Al3P2As (C2/m)

Al3P2As was derived from Ga3P2As (C2/m; itself made from GaP by substitution) by replacing Ga by Al.

Method
The DFT code relaxed the cell in PBEsol, with the DFT code's soft PAW datasets, plane waves to 420 eV, Gaussian smearing of 0.02 eV. That geometry also served for the hybrid HSE06. A copy was also relaxed with the machine-learned potential PET-OMAD-S.

Computing times, on virtual CPUs of a shared AMD EPYC server
Method | k-points | One run
PBEsol | 7×7×7 | 2.2 min on 1 CPU
HSE06 | 4×4×4 | 60 s on 2 CPUs
HSE12 | 4×4×4 | 74 s on 2 CPUs
PET-OMAD-S | n/a | under 1 s on 1 CPU
One run is the wall time to compute the 12-atom cell from scratch, at fixed geometry with those k-points, plus any analysis of its bands, orbitals and charges, which differs between methods.

The formation energy's elemental references include orthorhombic P.

Properties
Property | PBEsol | HSE06 | PET-OMAD-S
Band gap (eV) | 0.43 | 1.05 | n/a
Formation energy (eV/atom) | −0.246 | n/a | −0.250
Volume per atom (Å³) | 21.87 | n/a | 21.89
Bulk modulus (GPa) | 74 | n/a | 70

In PBEsol the gap is indirect; the valence edge is mainly Al p and P p.

Stability
At 0 K, PBEsol finds no imaginary vibration at the zone centre.

Structure
The crystal is monoclinic (C2/m). Its primitive cell in POSCAR format:
Al3P2As
1.0
0 -3.9052 0
-6.7187 1.9526 0.0277
-1.7434 1.9526 -9.9938
P Al As
4 6 2
Direct
0.2543 0.318 0.1906
0.0756 0.6681 0.4831
0.9244 0.3319 0.5169
0.7457 0.682 0.8094
0.7548 0.1955 0.3142
0.5831 0.8028 0.3634
0.4169 0.1972 0.6366
0.2452 0.8045 0.6858
0.0897 0.195 0.9844
0.9103 0.805 0.0156
0.5895 0.3281 0.851
0.4105 0.6719 0.149